Relaxed structures: TiSiC2

In TiSiC2, one C atom in 18 (site 6 of 6) was replaced by N, P or As. All runs used one cell of 36 atoms, in which the atoms and the lattice relaxed.

N substituting for C (site 6 of 6) in TiSiC2 (P3m1), 1 in 18, spin-polarized, relaxed in PBEsol (VASP):
{"group": "P31m", "cell": {"a": 5.493, "c": 15.862}, "sites": [["C", "1a", 0, 0, 0.7103], ["C", "2b", "1/3", "2/3", 0.0421], ["C", "2b", "1/3", "2/3", 0.711], ["C", "3c", 0, 0.3319, 0.1974], ["C", "3c", 0, 0.3337, 0.5534], ["C", "3c", 0, 0.6663, 0.3762], ["C", "3c", 0, 0.6678, 0.8673], ["N", "1a", 0, 0, 0.0464], ["Si", "1a", 0, 0, 0.1649], ["Si", "1a", 0, 0, 0.8299], ["Si", "2b", "1/3", "2/3", 0.1636], ["Si", "2b", "1/3", "2/3", 0.8312], ["Si", "3c", 0, 0.3338, 0.672], ["Ti", "3c", 0, 0.3327, 0.3308], ["Ti", "3c", 0, 0.6669, 0.504], ["Ti", "3c", 0, 0.672, 0.9961]]}

P substituting for C (site 6 of 6) in TiSiC2 (P3m1), 1 in 18, spin-polarized, relaxed in PBEsol (VASP):
{"group": "P31m", "cell": {"a": 5.528, "c": 16.14}, "sites": [["C", "1a", 0, 0, 0.7084], ["C", "2b", "1/3", "2/3", 0.0492], ["C", "2b", "1/3", "2/3", 0.7064], ["C", "3c", 0, 0.3331, 0.5526], ["C", "3c", 0, 0.3372, 0.2045], ["C", "3c", 0, 0.6643, 0.8608], ["C", "3c", 0, 0.6657, 0.3795], ["P", "1a", 0, 0, 0.04], ["Si", "1a", 0, 0, 0.1825], ["Si", "1a", 0, 0, 0.8274], ["Si", "2b", "1/3", "2/3", 0.1686], ["Si", "2b", "1/3", "2/3", 0.8241], ["Si", "3c", 0, 0.3321, 0.6692], ["Ti", "3c", 0, 0.3325, 0.3357], ["Ti", "3c", 0, 0.6088, 0.9873], ["Ti", "3c", 0, 0.6666, 0.5049]]}

As substituting for C (site 6 of 6) in TiSiC2 (P3m1), 1 in 18, spin-polarized, relaxed in PBEsol (VASP):
{"group": "P31m", "cell": {"a": 5.532, "c": 16.169}, "sites": [["As", "1a", 0, 0, 0.9687], ["C", "1a", 0, 0, 0.2918], ["C", "2b", "1/3", "2/3", 0.2938], ["C", "2b", "1/3", "2/3", 0.9481], ["C", "3c", 0, 0.3329, 0.4473], ["C", "3c", 0, 0.3363, 0.7948], ["C", "3c", 0, 0.6649, 0.139], ["C", "3c", 0, 0.6655, 0.62], ["Si", "1a", 0, 0, 0.1733], ["Si", "1a", 0, 0, 0.818], ["Si", "2b", "1/3", "2/3", 0.1765], ["Si", "2b", "1/3", "2/3", 0.8293], ["Si", "3c", 0, 0.3317, 0.3311], ["Ti", "3c", 0, 0.3322, 0.6636], ["Ti", "3c", 0, 0.5798, 0.014], ["Ti", "3c", 0, 0.6664, 0.4949]]}
